Computed properties of C14H12Ag2F6N4S4 (P-1)

This crystal was modelled from C14H12Ag2F6N4O4 (P-1) by replacing O by S.

How was it computed?
Our DFT code relaxed the cell in r2SCAN+D3(BJ), with our DFT code's soft PAW datasets, plane waves to 500 eV, Gaussian smearing of 0.02 eV. That geometry also served for the hybrid DD-PBE0 (VASP).

Computing times, on virtual CPUs of a shared AMD EPYC server
Method | k-points | One run
r2SCAN+D3(BJ) (our DFT code) | 3×3×3 | 1.7 min on 2 CPUs
r2SCAN+D3(BJ) (VASP) | 3×3×3 | not given
r2SCAN+rVV10 (our DFT code) | 3×3×3 | 40 s on 2 CPUs
DD-PBE0 (VASP) | 2×2×1 | not given
HSE06+D3(BJ) (our DFT code) | 3×3×3 | 99 s on 4 CPUs
One run is the wall time to compute the 42-atom cell from scratch, at fixed geometry with those k-points, plus any analysis of its bands, orbitals and charges, which differs between methods. One run of DD-PBE0 (VASP) leaves out the run for its permittivity. Semilocal runs correct the energies, forces and stresses of HSE06+D3(BJ) (our DFT code) for a coarse k-mesh, and a single run's time leaves them out.

The DD-PBE0 k-mesh misses a band edge, which was reached by a step of 0.09 eV along the r2SCAN+D3(BJ) bands. The formation energy's elemental references include diamond-cubic C and the S8 molecule. DD-PBE0 is a dielectric-dependent global hybrid on PBE, whose share of exact exchange is 1/ε∞. By the cell's electronic permittivity in r2SCAN, 1/ε∞ is 32.4%.

Where are the atoms?
data_C14H12Ag2F6N4S4
_symmetry_space_group_name_H-M 'P-1'
_symmetry_Int_Tables_number 2
_cell_length_a 7.08
_cell_length_b 8.383
_cell_length_c 9.021
_cell_angle_alpha 92.41
_cell_angle_beta 91.73
_cell_angle_gamma 97.67
loop_
_atom_site_label
_atom_site_fract_x
_atom_site_fract_y
_atom_site_fract_z
H1 0.1862 0.187 0.9056
H2 0.0129 0.7666 0.018
H3 0.3278 0.5279 0.3677
H4 0.2262 0.6448 0.6051
H5 0.0419 0.1885 0.4027
H6 0.1946 0.1455 0.6483
C1 0.2138 0.6022 0.37
C2 0.1572 0.668 0.5014
C3 0.007 0.7591 0.4963
C4 0.0792 0.2175 0.6391
C5 0.0111 0.2861 0.7671
C6 0.4034 0.0891 0.2573
C7 0.5622 0.1855 0.1732
N1 0.1308 0.6231 0.2378
N2 0.0903 0.2671 0.9078
S1 0.7458 0.0955 0.123
S2 0.5327 0.3801 0.1535
F1 0.5837 0.068 0.7412
F2 0.4064 0.1447 0.4
F3 0.2286 0.1031 0.1984
Ag1 0.2314 0.5141 0.0298

What does the calculation predict?
Property | Method and value
Band gap (eV) | r2SCAN+D3(BJ) gives 1.71, DD-PBE0 gives 3.82
Formation energy (eV/atom) | r2SCAN+D3(BJ) gives −0.374
Volume per atom (Å³) | r2SCAN+D3(BJ) gives 12.61

In r2SCAN+D3(BJ) the gap is direct; the valence edge is mainly S p and Ag d; the conduction edge is mainly S p and C p.

What is known of its stability?
At 0 K, rVV10 in our DFT code finds no imaginary vibration at the zone centre.